Relaxed structures: PbSnO3

The crystal structure of PbSnO3 at 4 GPa was changed from Pm-3m to Pmmm or P4mm. The composition was held, and the atoms and the lattice relaxed at 4 GPa within each structure's symmetry.

PbSnO3 (P4mm), at 4 GPa, relaxed in PBEsol (ABINIT):
{"group": "P4mm", "cell": {"a": 4.038, "c": 4.084}, "sites": [["O", "1b", 0.5, 0.5, 0.0395], ["O", "2c", 0, 0.5, 0.4957], ["Pb", "1a", 0, 0, 0.107], ["Sn", "1b", 0.5, 0.5, 0.5524]]}
